Relaxed structures: Cd5Hg3S4Se4

In Cd5Hg3S4Se4, one Se atom in 12 (site 2 of 4) was replaced by P, Cl or As. All runs used one cell of 48 atoms, in which the atoms and the lattice relaxed.

Cd5Hg3S4Se4 (R3m), relaxed in r2SCAN (our DFT code):
{"group": "R3m", "cell": {"a": 4.257, "c": 83.553}, "sites": [["Cd", "3a", 0, 0, 0.0015], ["Cd", "3a", 0, 0, 0.1242], ["Cd", "3a", 0, 0, 0.378], ["Cd", "3a", 0, 0, 0.6251], ["Cd", "3a", 0, 0, 0.7511], ["Hg", "3a", 0, 0, 0.2481], ["Hg", "3a", 0, 0, 0.4973], ["Hg", "3a", 0, 0, 0.8746], ["S", "3a", 0, 0, 0.0936], ["S", "3a", 0, 0, 0.2176], ["S", "3a", 0, 0, 0.4666], ["S", "3a", 0, 0, 0.7205], ["Se", "3a", 0, 0, 0.3462], ["Se", "3a", 0, 0, 0.5934], ["Se", "3a", 0, 0, 0.8426], ["Se", "3a", 0, 0, 0.9698]]}

Cd5Hg3S4Se4 (started in R3m), relaxed in vdW-DF3-opt2 (Quantum ESPRESSO):
{"group": "Cm", "cell": {"a": 7.388, "b": 4.265, "c": 28.052, "beta": 95.04}, "sites": [["Cd", "2a", 0.0017, 0, 0.0048], ["Cd", "2a", 0.124, 0, 0.372], ["Cd", "2a", 0.1254, 0.5, 0.8757], ["Cd", "2a", 0.2509, 0.5, 0.253], ["Cd", "2a", 0.378, 0, 0.1341], ["Hg", "2a", 0.2482, 0, 0.7444], ["Hg", "2a", 0.3745, 0.5, 0.6237], ["Hg", "2a", 0.497, 0, 0.4913], ["S", "2a", 0.0935, 0, 0.2805], ["S", "2a", 0.2176, 0, 0.6528], ["S", "2a", 0.2205, 0.5, 0.1616], ["S", "2a", 0.4664, 0, 0.3993], ["Se", "2a", 0.0936, 0.5, 0.7806], ["Se", "2a", 0.3424, 0.5, 0.5277], ["Se", "2a", 0.3464, 0, 0.0388], ["Se", "2a", 0.47, 0.5, 0.9097]]}

Cd5Hg3S4Se4 (R3m), relaxed in HSE06 (our DFT code):
{"group": "R3m", "cell": {"a": 4.261, "c": 83.594}, "sites": [["Cd", "3a", 0, 0, 0.0014], ["Cd", "3a", 0, 0, 0.1243], ["Cd", "3a", 0, 0, 0.3779], ["Cd", "3a", 0, 0, 0.6249], ["Cd", "3a", 0, 0, 0.7511], ["Hg", "3a", 0, 0, 0.2481], ["Hg", "3a", 0, 0, 0.4975], ["Hg", "3a", 0, 0, 0.8746], ["S", "3a", 0, 0, 0.0938], ["S", "3a", 0, 0, 0.2175], ["S", "3a", 0, 0, 0.4669], ["S", "3a", 0, 0, 0.7205], ["Se", "3a", 0, 0, 0.346], ["Se", "3a", 0, 0, 0.5931], ["Se", "3a", 0, 0, 0.8426], ["Se", "3a", 0, 0, 0.9696]]}

P substituting for Se (site 2 of 4) in Cd5Hg3S4Se4 (R3m), 1 in 12, relaxed in r2SCAN (our DFT code):
48
Lattice="-0.0003 7.3502 0.0001 6.3651 3.6749 0.0001 -2.122 -1.2251 -27.8285" pbc="T T T"
Se 0.011 2.456 -25.269
Se 2.109 6.132 -25.269
Se 4.242 9.786 -25.269
Cd 2.121 1.224 -24.271
Cd -0.001 4.9 -24.271
Cd 4.242 4.899 -24.32
P 4.243 4.9 -21.791
Se 2.121 1.225 -21.613
Se -0.001 4.9 -21.613
Hg -0.19 0.109 -20.793
Hg 2.311 3.784 -20.792
Hg 4.242 7.131 -20.793
S 2.106 3.666 -18.201
S 0.015 7.341 -18.202
S 4.243 7.368 -18.202
Hg -0.026 2.435 -17.403
Hg 4.243 2.479 -17.403
Hg 2.147 6.11 -17.403
Se -0.001 2.45 -14.716
Se 4.244 2.451 -14.715
Se 2.123 6.125 -14.715
Hg 2.122 1.225 -13.71
Hg 0 4.9 -13.71
Hg 4.243 4.9 -13.704
S 2.122 1.225 -11.147
S 0 4.9 -11.147
S 4.244 4.9 -11.143
Cd 2.121 3.675 -10.374
Cd 0.001 7.35 -10.374
Cd 4.243 7.351 -10.374
S 0.001 0 -7.822
S 2.122 3.675 -7.822
S 4.243 7.351 -7.821
Cd 0 2.45 -7.039
Cd 4.244 2.45 -7.037
Cd 2.122 6.125 -7.037
S 0 2.45 -4.49
S 4.243 2.45 -4.487
S 2.122 6.125 -4.487
Cd 2.121 1.225 -3.704
Cd 0 4.899 -3.704
Cd 4.244 4.9 -3.703
Se 2.116 1.228 -1.049
Se 0 4.893 -1.049
Se 4.249 4.903 -1.048
Cd 2.129 3.679 -0.087
Cd -0.001 7.341 -0.087
Cd 4.235 7.354 -0.087

P substituting for Se (site 2 of 4) in Cd5Hg3S4Se4 (R3m), 1 in 12, relaxed in PBEsol (our DFT code) (doubtful: it relaxed to a cell whose proportions differ from the given one's by over 8%):
48
Lattice="-0.0003 7.2854 0.0001 6.3089 3.6424 0.0002 -2.1037 -1.2145 -27.5931" pbc="T T T"
Se 0.007 2.433 -25.057
Se 2.094 6.075 -25.056
Se 4.205 9.704 -25.056
Cd 2.102 1.214 -24.07
Cd -0.001 4.856 -24.07
Cd 4.205 4.856 -24.098
P 4.205 4.856 -21.598
Se 2.102 1.214 -21.436
Se -0.001 4.856 -21.436
Hg -0.176 0.1 -20.617
Hg 2.276 3.743 -20.616
Hg 4.205 7.083 -20.617
S 2.09 3.635 -18.051
S 0.012 7.278 -18.051
S 4.205 7.299 -18.051
Hg -0.02 2.417 -17.26
Hg 4.206 2.45 -17.26
Hg 2.121 6.06 -17.26
Se -0.001 2.428 -14.593
Se 4.206 2.429 -14.593
Se 2.103 6.071 -14.593
Hg 2.103 1.214 -13.588
Hg 0 4.857 -13.588
Hg 4.206 4.857 -13.586
S 2.103 1.214 -11.05
S 0 4.857 -11.05
S 4.206 4.857 -11.048
Cd 0 0 -10.282
Cd 2.103 3.643 -10.282
Cd 4.206 7.286 -10.282
S 0 0 -7.752
S 2.103 3.643 -7.752
S 4.206 7.286 -7.752
Cd 0 2.428 -6.979
Cd 4.206 2.428 -6.976
Cd 2.103 6.071 -6.976
S 0 2.429 -4.451
S 4.206 2.428 -4.449
S 2.103 6.071 -4.449
Cd 2.102 1.215 -3.675
Cd 0 4.856 -3.675
Cd 4.207 4.857 -3.675
Se 2.098 1.217 -1.043
Se 0 4.851 -1.043
Se 4.211 4.86 -1.042
Cd 2.11 3.646 -0.086
Cd 0 7.278 -0.086
Cd 4.199 7.289 -0.086

P substituting for Se (site 2 of 4) in Cd5Hg3S4Se4 (R3m), 1 in 12, relaxed in HSE06 (our DFT code):
48
Lattice="0 7.3537 0 6.3685 3.6768 0 -2.1229 -1.2257 -27.8634" pbc="T T T"
Se 0.005 2.454 -25.296
Se 2.117 6.131 -25.296
Se 4.245 9.799 -25.296
Cd 2.122 1.225 -24.316
Cd 0 4.902 -24.316
Cd 4.245 4.902 -24.32
P 4.245 4.902 -21.786
Se 2.123 1.226 -21.643
Se 0 4.902 -21.643
Hg -0.173 0.099 -20.798
Hg 2.295 3.776 -20.797
Hg 4.245 7.155 -20.798
S 2.111 3.67 -18.215
S 0.011 7.347 -18.215
S 4.245 7.367 -18.215
Hg -0.02 2.44 -17.411
Hg 4.245 2.474 -17.411
Hg 2.142 6.117 -17.411
Se 0 2.451 -14.731
Se 4.246 2.452 -14.73
Se 2.124 6.128 -14.73
Hg 2.123 1.226 -13.74
Hg 0 4.903 -13.74
Hg 4.246 4.903 -13.736
S 2.123 1.226 -11.181
S 0 4.902 -11.181
S 4.246 4.903 -11.178
Cd 2.123 3.677 -10.398
Cd 0.001 7.353 -10.398
Cd 4.246 7.355 -10.398
S 0 0 -7.844
S 2.123 3.677 -7.843
S 4.246 7.354 -7.843
Cd 0 2.451 -7.052
Cd 4.246 2.451 -7.05
Cd 2.123 6.128 -7.05
S 0 2.451 -4.5
S 4.246 2.451 -4.499
S 2.123 6.128 -4.499
Cd 2.122 1.226 -3.707
Cd 0 4.902 -3.707
Cd 4.246 4.903 -3.707
Se 2.119 1.228 -1.048
Se 0 4.898 -1.048
Se 4.249 4.904 -1.048
Cd 2.128 3.68 -0.085
Cd 0 7.348 -0.085
Cd 4.241 7.356 -0.085

Cl substituting for Se (site 2 of 4) in Cd5Hg3S4Se4 (R3m), 1 in 12, relaxed in r2SCAN (our DFT code):
48
Lattice="-0.0004 7.3827 -0.0002 6.393 3.691 -0.0004 -2.1297 -1.2296 -28.0176" pbc="T T T"
Se -0.024 2.447 -25.526
Se 4.263 2.49 -25.526
Se 2.157 6.138 -25.526
Cd 2.132 1.231 -24.664
Cd 0.001 4.922 -24.664
Cd 4.263 4.922 -24.529
Se 2.131 1.23 -21.987
Se 0 4.922 -21.987
Cl 4.263 4.922 -21.966
Hg 1.861 3.535 -20.722
Hg 0.27 7.226 -20.722
Hg 4.261 7.694 -20.722
S -0.05 0.031 -18.284
S 2.184 3.722 -18.284
S 4.263 7.324 -18.284
Hg 0.072 2.503 -17.399
Hg 2.061 6.194 -17.399
Hg 4.263 9.762 -17.399
Se 0.004 2.463 -14.746
Se 2.129 6.154 -14.746
Se 4.262 9.841 -14.746
Hg 2.132 1.231 -13.729
Hg 0 4.922 -13.729
Hg 4.263 4.922 -13.748
S 2.132 1.231 -11.162
S 0.001 4.923 -11.162
S 4.262 4.922 -11.175
Cd -0.002 0.002 -10.411
Cd 2.134 3.693 -10.412
Cd 4.263 7.38 -10.412
S 0 0.001 -7.851
S 2.131 3.692 -7.851
S 4.263 7.382 -7.851
Cd 0.001 2.461 -7.089
Cd 4.262 2.46 -7.093
Cd 2.131 6.153 -7.093
S 0 2.461 -4.528
S 4.262 2.461 -4.533
S 2.131 6.152 -4.533
Cd 0 4.923 -3.78
Cd 4.261 4.921 -3.78
Cd 2.132 8.612 -3.78
Se 0 4.934 -1.107
Se 4.252 4.916 -1.107
Se 2.141 8.607 -1.107
Cd 0 0.016 -0.181
Cd 2.117 3.683 -0.181
Cd 4.276 7.374 -0.182

Cl substituting for Se (site 2 of 4) in Cd5Hg3S4Se4 (R3m), 1 in 12, relaxed in PBEsol (our DFT code) (doubtful: it relaxed to a cell whose proportions differ from the given one's by over 8%):
48
Lattice="-0.0005 7.3183 -0.0003 6.3371 3.6587 -0.0007 -2.1101 -1.2183 -27.7549" pbc="T T T"
Se -0.024 2.426 -25.281
Se 4.226 2.469 -25.282
Se 2.139 6.085 -25.282
Cd 2.114 1.22 -24.423
Cd 0.001 4.88 -24.423
Cd 4.226 4.879 -24.289
Se 2.113 1.22 -21.772
Se 0 4.879 -21.772
Cl 4.226 4.879 -21.736
Hg 1.871 3.52 -20.536
Hg 0.241 7.179 -20.536
Hg 4.225 7.597 -20.536
S -0.046 0.029 -18.104
S 2.162 3.688 -18.105
S 4.226 7.264 -18.105
Hg 0.063 2.476 -17.247
Hg 2.053 6.135 -17.248
Hg 4.226 9.688 -17.248
Se 0.005 2.442 -14.612
Se 2.111 6.101 -14.613
Se 4.226 9.755 -14.613
Hg 2.114 1.22 -13.604
Hg 0.001 4.88 -13.604
Hg 4.226 4.879 -13.621
S 2.114 1.22 -11.064
S 0.001 4.88 -11.064
S 4.226 4.879 -11.076
Cd -0.001 0.003 -10.316
Cd 2.115 3.661 -10.316
Cd 4.226 7.316 -10.316
S 0 0.002 -7.778
S 2.113 3.66 -7.779
S 4.226 7.318 -7.779
Cd 0.001 2.44 -7.024
Cd 4.226 2.439 -7.029
Cd 2.112 6.099 -7.029
S 0 2.44 -4.485
S 4.225 2.439 -4.491
S 2.112 6.099 -4.491
Cd 0 4.881 -3.748
Cd 4.223 4.878 -3.749
Cd 2.113 8.537 -3.748
Se -0.001 4.892 -1.096
Se 4.213 4.872 -1.097
Se 2.123 8.531 -1.097
Cd -0.001 0.017 -0.176
Cd 2.097 3.65 -0.176
Cd 4.239 7.309 -0.176

Cl substituting for Se (site 2 of 4) in Cd5Hg3S4Se4 (R3m), 1 in 12, relaxed in HSE06 (our DFT code):
48
Lattice="0 7.3951 0 6.4044 3.6976 0 -2.1349 -1.2326 -28.0321" pbc="T T T"
Se -0.018 2.455 -25.529
Se 4.269 2.485 -25.528
Se 2.152 6.152 -25.528
Cd 2.135 1.232 -24.654
Cd 0 4.93 -24.654
Cd 4.269 4.93 -24.562
Se 2.135 1.232 -21.966
Se 0 4.93 -21.966
Cl 4.269 4.93 -21.99
Hg 1.867 3.543 -20.728
Hg 0.267 7.241 -20.728
Hg 4.269 7.704 -20.728
S -0.034 0.019 -18.286
S 2.168 3.717 -18.287
S 4.27 7.356 -18.286
Hg 0.045 2.491 -17.403
Hg 2.09 6.189 -17.404
Hg 4.27 9.808 -17.404
Se 0.002 2.466 -14.751
Se 2.133 6.164 -14.751
Se 4.27 9.858 -14.751
Hg 2.135 1.232 -13.756
Hg 0 4.93 -13.756
Hg 4.269 4.93 -13.767
S 2.135 1.232 -11.19
S 0 4.93 -11.19
S 4.27 4.93 -11.197
Cd -0.001 0.001 -10.429
Cd 2.136 3.698 -10.429
Cd 4.27 7.393 -10.429
S 0 0.001 -7.865
S 2.135 3.698 -7.865
S 4.27 7.395 -7.865
Cd 0 2.465 -7.099
Cd 4.27 2.465 -7.101
Cd 2.135 6.163 -7.101
S 0 2.465 -4.534
S 4.27 2.465 -4.537
S 2.135 6.163 -4.537
Cd 0 4.931 -3.778
Cd 4.269 4.93 -3.778
Cd 2.136 8.627 -3.778
Se 0 4.939 -1.101
Se 4.262 4.926 -1.101
Se 2.142 8.623 -1.101
Cd 0 0.012 -0.176
Cd 2.125 3.692 -0.176
Cd 4.28 7.389 -0.176

As substituting for Se (site 2 of 4) in Cd5Hg3S4Se4 (R3m), 1 in 12, relaxed in r2SCAN (our DFT code):
48
Lattice="-0.0001 7.3575 0.0001 6.3716 3.6787 0.0002 -2.1245 -1.2266 -27.9093" pbc="T T T"
Se 0.03 2.47 -25.38
Se 2.092 6.148 -25.38
Se 4.247 9.774 -25.38
Cd 4.247 4.904 -24.52
Cd 2.123 1.226 -24.354
Cd -0.001 4.904 -24.354
As 4.247 4.905 -21.9
Se 2.123 1.226 -21.693
Se -0.001 4.904 -21.693
Hg -0.143 0.082 -20.791
Hg 2.266 3.761 -20.791
Hg 4.247 7.192 -20.791
S 2.103 3.666 -18.218
S 0.02 7.345 -18.218
S 4.247 7.381 -18.218
Hg -0.033 2.434 -17.411
Hg 4.247 2.489 -17.41
Hg 2.156 6.112 -17.41
Se -0.003 2.451 -14.731
Se 4.248 2.456 -14.73
Se 2.127 6.13 -14.73
Hg 2.124 1.226 -13.733
Hg 0 4.905 -13.733
Hg 4.248 4.905 -13.716
S 2.124 1.226 -11.168
S 0 4.905 -11.168
S 4.248 4.905 -11.157
Cd 2.122 3.678 -10.397
Cd 0.002 7.356 -10.397
Cd 4.247 7.36 -10.397
S 2.124 3.679 -7.843
S 0.001 7.356 -7.843
S 4.247 7.359 -7.843
Cd 0 2.452 -7.067
Cd 4.248 2.453 -7.062
Cd 2.124 6.131 -7.062
S 0 2.452 -4.517
S 4.248 2.453 -4.511
S 2.124 6.131 -4.511
Cd 2.122 1.227 -3.733
Cd 0 4.903 -3.733
Cd 4.249 4.906 -3.733
Se 2.112 1.233 -1.077
Se 0 4.891 -1.077
Se 4.259 4.912 -1.076
Cd 2.14 3.688 -0.12
Cd 0 7.339 -0.121
Cd 4.231 7.367 -0.12

As substituting for Se (site 2 of 4) in Cd5Hg3S4Se4 (R3m), 1 in 12, relaxed in PBEsol (our DFT code) (doubtful: it relaxed to a cell whose proportions differ from the given one's by over 8%):
48
Lattice="-0.0002 7.2928 0.0001 6.3155 3.6463 0.0003 -2.106 -1.2159 -27.6787" pbc="T T T"
Se 0.027 2.447 -25.173
Se 2.076 6.093 -25.173
Se 4.209 9.69 -25.173
Cd 4.209 4.861 -24.306
Cd 2.104 1.215 -24.157
Cd -0.001 4.861 -24.157
As 4.209 4.861 -21.712
Se 2.104 1.215 -21.52
Se -0.001 4.861 -21.52
Hg -0.127 0.072 -20.618
Hg 2.229 3.718 -20.617
Hg 4.209 7.147 -20.618
S 2.087 3.636 -18.068
S 0.016 7.282 -18.069
S 4.209 7.312 -18.069
Hg -0.025 2.417 -17.272
Hg 4.21 2.458 -17.271
Hg 2.128 6.063 -17.271
Se -0.002 2.43 -14.611
Se 4.21 2.433 -14.61
Se 2.107 6.076 -14.61
Hg 2.105 1.215 -13.612
Hg 0 4.862 -13.612
Hg 4.21 4.862 -13.6
S 2.105 1.216 -11.073
S 0 4.862 -11.073
S 4.211 4.862 -11.065
Cd 2.104 3.646 -10.306
Cd 0.002 7.291 -10.306
Cd 4.21 7.295 -10.306
S 2.106 3.647 -7.775
S 0 7.292 -7.775
S 4.21 7.294 -7.775
Cd 0 2.431 -7.007
Cd 4.21 2.431 -7.002
Cd 2.105 6.077 -7.002
S 0 2.431 -4.479
S 4.21 2.431 -4.473
S 2.105 6.077 -4.473
Cd 2.104 1.216 -3.706
Cd 0 4.86 -3.706
Cd 4.212 4.863 -3.706
Se 2.093 1.222 -1.071
Se 0 4.848 -1.071
Se 4.222 4.869 -1.071
Cd 2.121 3.655 -0.12
Cd 0 7.275 -0.12
Cd 4.195 7.302 -0.12

As substituting for Se (site 2 of 4) in Cd5Hg3S4Se4 (R3m), 1 in 12, relaxed in vdW-DF3-opt2 (Quantum ESPRESSO):
48
Lattice="-0.0002 7.3711 0.0001 6.3833 3.6854 0.0002 -2.1285 -1.2289 -28.0058" pbc="T T T"
Se 0.036 2.478 -25.48
Se 2.089 6.164 -25.481
Se 4.254 9.784 -25.481
Cd 4.254 4.913 -24.642
Cd 2.127 1.228 -24.438
Cd -0.001 4.913 -24.438
As 4.254 4.913 -22.01
Se 2.127 1.228 -21.776
Se 0 4.914 -21.776
Hg -0.143 0.082 -20.863
Hg 2.269 3.767 -20.861
Hg 4.255 7.206 -20.863
S 2.104 3.672 -18.282
S 0.023 7.357 -18.283
S 4.255 7.398 -18.283
Hg -0.036 2.436 -17.477
Hg 4.256 2.497 -17.476
Hg 2.162 6.123 -17.476
Se -0.004 2.455 -14.781
Se 4.255 2.46 -14.78
Se 2.13 6.14 -14.78
Hg 2.127 1.228 -13.761
Hg -0.001 4.914 -13.761
Hg 4.255 4.914 -13.743
S 2.127 1.229 -11.19
S 0 4.914 -11.19
S 4.256 4.914 -11.178
Cd 2.126 3.684 -10.415
Cd 0.003 7.369 -10.415
Cd 4.255 7.375 -10.415
S 2.128 3.686 -7.86
S 0 7.37 -7.86
S 4.254 7.372 -7.86
Cd -0.001 2.457 -7.086
Cd 4.255 2.457 -7.079
Cd 2.128 6.142 -7.079
S 0 2.457 -4.534
S 4.255 2.457 -4.526
S 2.128 6.142 -4.526
Cd 2.126 1.23 -3.751
Cd 0 4.912 -3.751
Cd 4.257 4.915 -3.75
Se 2.112 1.238 -1.09
Se 0 4.896 -1.09
Se 4.271 4.923 -1.089
Cd 2.148 3.697 -0.13
Cd 0 7.348 -0.13
Cd 4.235 7.383 -0.13

As substituting for Se (site 2 of 4) in Cd5Hg3S4Se4 (R3m), 1 in 12, relaxed in HSE06 (our DFT code):
48
Lattice="0 7.3622 0 6.3758 3.6811 0 -2.1254 -1.2271 -27.9375" pbc="T T T"
Se 0.022 2.467 -25.4
Se 2.102 6.148 -25.4
Se 4.25 9.79 -25.4
Cd 4.25 4.908 -24.504
Cd 2.125 1.227 -24.395
Cd 0 4.908 -24.395
As 4.25 4.908 -21.883
Se 2.125 1.227 -21.716
Se 0 4.908 -21.716
Hg -0.122 0.07 -20.797
Hg 2.247 3.751 -20.797
Hg 4.25 7.222 -20.797
S 2.109 3.672 -18.227
S 0.016 7.353 -18.227
S 4.25 7.38 -18.227
Hg -0.024 2.44 -17.42
Hg 4.25 2.481 -17.419
Hg 2.149 6.122 -17.419
Se -0.002 2.453 -14.743
Se 4.251 2.457 -14.743
Se 2.128 6.134 -14.743
Hg 2.125 1.227 -13.76
Hg 0 4.908 -13.76
Hg 4.251 4.908 -13.748
S 2.125 1.227 -11.199
S 0 4.908 -11.199
S 4.251 4.908 -11.192
Cd 2.124 3.68 -10.418
Cd 0.002 7.361 -10.418
Cd 4.25 7.364 -10.418
S 2.126 3.681 -7.863
S 0 7.362 -7.863
S 4.25 7.363 -7.863
Cd 0 2.454 -7.077
Cd 4.251 2.454 -7.074
Cd 2.126 6.135 -7.074
S 0 2.454 -4.525
S 4.251 2.454 -4.521
S 2.125 6.135 -4.521
Cd 2.124 1.228 -3.735
Cd 0 4.907 -3.735
Cd 4.252 4.909 -3.734
Se 2.116 1.232 -1.074
Se 0 4.897 -1.074
Se 4.26 4.913 -1.074
Cd 2.138 3.688 -0.117
Cd 0 7.347 -0.117
Cd 4.238 7.37 -0.117
